Relaxed structures: GeSb4Te7

One point defect at a time was put into GeSb4Te7: Te vacancy (site 1 of 4); Sb-on-Te antisite (site 2 of 4). The perfect cell has 36 atoms. Its lattice was held, and the atoms relaxed.

A neutral Te vacancy (site 1 of 4) in GeSb4Te7 (P-3m1), 36-atom cell, relaxed in rev-vdW-DF2 (VASP):
{"group": "P31m", "cell": {"a": 7.455, "c": 23.651}, "sites": [["Ge", "3c", 0, 0.6654, 0.5015], ["Sb", "1a", 0, 0, 0.0765], ["Sb", "1a", 0, 0, 0.3441], ["Sb", "2b", "1/3", "2/3", 0.0841], ["Sb", "2b", "1/3", "2/3", 0.3449], ["Sb", "3c", 0, 0.3131, 0.9132], ["Sb", "3c", 0, 0.3329, 0.6583], ["Te", "1a", 0, 0, 0.5733], ["Te", "2b", "1/3", "2/3", 0.5721], ["Te", "2b", "1/3", "2/3", 0.8459], ["Te", "3c", 0, 0.3304, 0.1549], ["Te", "3c", 0, 0.3328, 0.4292], ["Te", "3c", 0, 0.6584, 0.9971], ["Te", "3c", 0, 0.6667, 0.2714], ["Te", "3c", 0, 0.6717, 0.7309]]}

A neutral Sb-on-Te antisite (site 2 of 4) in GeSb4Te7 (P-3m1), 36-atom cell, relaxed in rev-vdW-DF2 (VASP):
{"group": "P31m", "cell": {"a": 7.455, "c": 23.651}, "sites": [["Ge", "1a", 0, 0, 0.5034], ["Ge", "2b", "1/3", "2/3", 0.5015], ["Sb", "1a", 0, 0, 0.7341], ["Sb", "3c", 0, 0.333, 0.3442], ["Sb", "3c", 0, 0.3335, 0.0839], ["Sb", "3c", 0, 0.6671, 0.9147], ["Sb", "3c", 0, 0.6782, 0.6599], ["Te", "1a", 0, 0, 0.2699], ["Te", "1a", 0, 0, 0.9985], ["Te", "2b", "1/3", "2/3", 0.2703], ["Te", "2b", "1/3", "2/3", 0.7293], ["Te", "2b", "1/3", "2/3", 0.9989], ["Te", "3c", 0, 0.3308, 0.57], ["Te", "3c", 0, 0.3318, 0.8411], ["Te", "3c", 0, 0.6654, 0.4272], ["Te", "3c", 0, 0.6665, 0.1571]]}
